Crystal record: Hf4NbMoC6 (C2/m)

Hf4NbMoC6 was built from Hf2NbC3 (P-3m1) by replacing 50% of the Nb by Mo in an ordered pattern.

How was it computed?
The geometry is from r2SCAN (500 eV cutoff) under symmetry constraints. Values from the hybrid HSE06, PBEsol and the machine-learned potential MACE-MPA-0 follow a separate relaxation.

Computing times, on virtual CPUs of a shared AMD EPYC server
Method | k-points | One run
r2SCAN | 9×9×9 | 2.6 min on 2 CPUs
PBEsol | 9×9×9 | 2.3 min on 1 CPU
r2SCAN+SOC | 9×9×9 | 1.7 min on 6 CPUs
HSE06 | 9×9×9 | 69 s on 16 CPUs
HISS | 9×9×9 | 74 s on 16 CPUs
MACE-MPA-0 | n/a | under 1 s on 1 CPU
One run is the wall time to compute the 12-atom cell from scratch, at fixed geometry with those k-points, plus any analysis of its bands, orbitals and charges, which differs between methods.

The formation energy's elemental references include diamond-cubic C. HSE06 tends to make a metal's bands too wide and its moments too large, so a GGA is often nearer to measurement. The density of states is a broadened average over interpolated bands, and can be 20% or more from the value at the Fermi level itself.

Where are the atoms?
Monoclinic, C2/m (No. 12), with a = 16.759 Å, b = 3.221 Å, c = 5.586 Å, β = 109.4°
C 4i (0.2498, 0, 0.250), 4i (0.0799, 0, 0.413), 4i (0.4207, 0, 0.085)
Mo 2a (0, 0, 0)
Nb 2d (0, 1/2, 1/2)
Hf 4i (0.6645, 0, 0.331), 4i (0.1644, 0, 0.831)

What is known of its stability?
At 0 K, r2SCAN finds no imaginary vibration at the zone centre.

What does the calculation predict?
Property | r2SCAN | HSE06 | PBEsol | MACE-MPA-0
Formation energy (eV/atom) | −0.886 | −0.818 | −0.790 | −0.786
Volume per atom (Å³) | 11.85 | 11.76 | 11.60 | 11.96
Bulk modulus (GPa) | n/a | n/a | 279 | 305
Density of states within 0.4 eV of E_F (states/eV per atom) | 0.25 | 0.20 | 0.27 | n/a
Shear modulus (GPa) | n/a | n/a | 208 | 194
Debye temperature from elasticity (K) | n/a | n/a | 614 | 598

It has no band gap in r2SCAN, and the states at the Fermi level are mainly C p and Mo d. It has none in HSE06 or HISS either.